Relaxed structures: V2Pt3S4Se6

In V2Pt3S4Se6, every V atom was replaced by Ti, Nb, Sn or Ta. Each began in the structure of V2Pt3S4Se6, and the atoms and the lattice relaxed within its symmetry.

V2Pt3S4Se6 (P3m1), spin-polarized, unstable to distortion according to a learned potential, relaxed in rev-vdW-DF2 (VASP):
{"group": "P3m1", "cell": {"a": 3.605, "c": 26.44}, "sites": [["Pt", "1a", 0, 0, 0.5968], ["Pt", "1a", 0, 0, 0.8057], ["Pt", "1a", 0, 0, 0.9974], ["S", "1b", "1/3", "2/3", 0.2499], ["S", "1b", "1/3", "2/3", 0.4496], ["S", "1b", "1/3", "2/3", 0.8523], ["S", "1c", "2/3", "1/3", 0.353], ["Se", "1b", "1/3", "2/3", 0.0501], ["Se", "1b", "1/3", "2/3", 0.6497], ["Se", "1c", "2/3", "1/3", 0.1476], ["Se", "1c", "2/3", "1/3", 0.5443], ["Se", "1c", "2/3", "1/3", 0.7535], ["Se", "1c", "2/3", "1/3", 0.9448], ["V", "1a", 0, 0, 0.2048], ["V", "1a", 0, 0, 0.4004]]}

Nb2Pt3S4Se6 (P3m1), held on the lattice of V2Pt3S4Se6, relaxed in rev-vdW-DF2 (VASP):
{"group": "P3m1", "cell": {"a": 3.605, "c": 26.43}, "sites": [["Nb", "1a", 0, 0, 0.2002], ["Nb", "1a", 0, 0, 0.4048], ["Pt", "1a", 0, 0, 0.607], ["Pt", "1a", 0, 0, 0.8043], ["Pt", "1a", 0, 0, 0.9879], ["S", "1b", "1/3", "2/3", 0.2534], ["S", "1b", "1/3", "2/3", 0.4593], ["S", "1b", "1/3", "2/3", 0.8506], ["S", "1c", "2/3", "1/3", 0.3509], ["Se", "1b", "1/3", "2/3", 0.0405], ["Se", "1b", "1/3", "2/3", 0.6592], ["Se", "1c", "2/3", "1/3", 0.1387], ["Se", "1c", "2/3", "1/3", 0.5546], ["Se", "1c", "2/3", "1/3", 0.7525], ["Se", "1c", "2/3", "1/3", 0.9361]]}
